Tetragonal Hf2Ti2MoIr3 from first principles

This crystal was derived from Ti4MoIr3 (I4/mmm) by replacing 50% of the Ti by Hf in an ordered pattern.

How was it computed?
r2SCAN: meta-GGA DFT (VASP), gave the structure
HSE06: hybrid DFT (VASP), at the r2SCAN geometry
PBEsol: plane-wave DFT (VASP), relaxed for itself
PET-MAD-S 1.6: machine-learned potential, relaxed for itself

Computing times, on virtual CPUs of a shared Intel Xeon server
Method | k-points | One run
r2SCAN (VASP) | 9×9×9 | not given
r2SCAN (GPAW) | 9×9×9 | 6.8 min on 8 CPUs
PBEsol (VASP) | 9×9×9 | not given
SCAN+rVV10 (VASP) | 9×9×9 | not given
LAK (VASP) | 9×9×9 | not given
HSE06 (VASP) | 8×8×8 | not given
PET-MAD-S 1.6 | n/a | under 1 s on 1 CPU
One run is the wall time to compute the 8-atom cell from scratch, at fixed geometry with those k-points, plus any analysis of its bands, orbitals and charges, which differs between methods. HSE06 (VASP) takes its exact exchange from every second k-point along each axis.

HSE06 tends to make a metal's bands too wide and its moments too large, so a GGA is often nearer to measurement. The density of states is a broadened average over interpolated bands, and can be 20% or more from the value at the Fermi level itself. A review of the runs doubts the density of states, as the average over energy may be far from the value at the Fermi level itself, and can even change the other way.

What does the calculation predict?
Method | Formation energy (eV/atom) | Volume per atom (Å³) | Bulk modulus (GPa) | Density of states at E_F (states/eV per atom)
r2SCAN | −0.866 | 16.21 | n/a | 0.44
HSE06 | n/a | n/a | n/a | 0.31
PBEsol | −0.772 | 15.87 | n/a | 0.49
PET-MAD-S 1.6 | −0.836 | 16.27 | 191 | n/a

It has no band gap in r2SCAN, and the states at the Fermi level are mainly Ir d and Ti d. It has none in HSE06 either.

What is known of its stability?
At 0 K, PET-MAD-S 1.6 finds no imaginary vibration in a supercell of 64 atoms.

Where are the atoms?
The crystal is tetragonal (I-4m2). Its primitive cell in extended XYZ format, in Å:
8
Lattice="-4.5363 -0.0003 0 0.0003 -4.5363 0 2.268 2.2683 6.3009" pbc="T T T"
Hf -2.268 0 1.565
Hf -2.268 0 4.736
Ti 0 -2.268 4.735
Ti 0 -2.268 1.566
Mo 0 0 0
Ir -2.268 -2.268 0
Ir 0 0 3.164
Ir -2.268 -2.268 3.137